Relaxed structures from a DFT study of interstitial Al in Y2O3 (Ia-3)

They can include metastable forms and reference structures, such as a clean host or a free molecule. Learned potentials proposed many of the starting structures, and made any amorphous part.

A periodic cell (AlO48Y32, atomic moments summing to 0.7 μB), relaxed in r2SCAN:
81
Lattice="0 0 -10.6087 0 10.6087 0 10.6087 0 0" pbc="T T T"
Y 5.304 0.001 -10.601
Y 7.942 2.309 -10.569
Y 10.607 5.306 -10.601
Y 7.978 7.618 -10.586
O 3.808 1.356 -9.58
O 1.538 6.67 -9.598
O 6.782 3.911 -9.539
O 9.174 9.195 -9.498
O 1.442 9.6 -9.315
O 9.588 1.475 -9.225
O 1.026 3.778 -9.236
O 6.382 6.768 -9.229
O 4.299 9.07 -9.237
O 6.691 1.02 -9.091
O 3.93 4.228 -9.138
O 9.253 6.327 -9.105
Y 0.157 7.931 -8.354
Y 5.287 2.631 -8.289
Y 8.339 0.008 -7.959
Y 2.307 5.227 -7.979
Y 3.054 10.451 -7.977
Y 7.633 5.283 -7.949
Y 10.574 2.635 -7.604
Y 5.382 7.927 -7.607
O 9.235 4.246 -6.779
O 3.939 6.31 -6.837
O 6.798 9.531 -6.794
O 4.198 1.433 -6.712
O 6.315 3.807 -6.667
O 1.009 6.593 -6.741
O 1.2 0.833 -6.595
O 9.777 9.313 -6.498
O 8.975 1.478 -6.398
O 1.492 3.81 -6.376
O 6.831 6.67 -6.324
O 4.017 9.166 -6.308
Al 0.983 9.626 -6.282
Y 2.678 7.555 -5.456
Y 5.346 0.003 -5.316
Y 2.661 2.27 -5.29
Y 0.017 5.263 -5.296
Y 5.303 5.306 -5.297
Y 7.975 8.304 -5.265
Y 7.92 3.054 -5.223
Y 10.096 0.513 -4.784
O 1.296 9.41 -4.467
O 6.716 1.418 -4.257
O 3.792 3.918 -4.279
O 9.134 6.683 -4.279
O 9.566 3.893 -3.88
O 1.414 6.409 -3.866
O 4.281 6.801 -3.943
O 6.363 9.128 -3.927
O 3.926 1.02 -3.822
O 1.1 1.635 -3.819
O 6.653 4.299 -3.766
O 9.13 9.508 -3.664
Y 5.271 2.666 -2.99
Y 10.601 7.947 -3.029
Y 2.304 0.035 -2.664
Y 2.99 5.322 -2.668
Y 7.555 0.075 -2.61
Y 8.3 5.338 -2.633
Y 5.326 7.959 -2.324
Y 10.533 2.689 -2.243
O 1.369 4.295 -1.491
O 6.698 6.369 -1.474
O 1.076 9.116 -1.488
O 3.938 9.583 -1.521
O 9.19 1.042 -1.406
O 4.239 3.826 -1.387
O 9.588 6.816 -1.381
O 6.31 1.533 -1.344
O 1.48 1.374 -1.051
O 3.841 6.68 -1.071
O 9.077 3.955 -1
O 6.801 9.24 -1.005
Y 2.681 8.302 -0.072
Y 2.651 2.976 -0.015
Y 5.313 5.296 -0.003
Y 10.606 10.592 -0.035
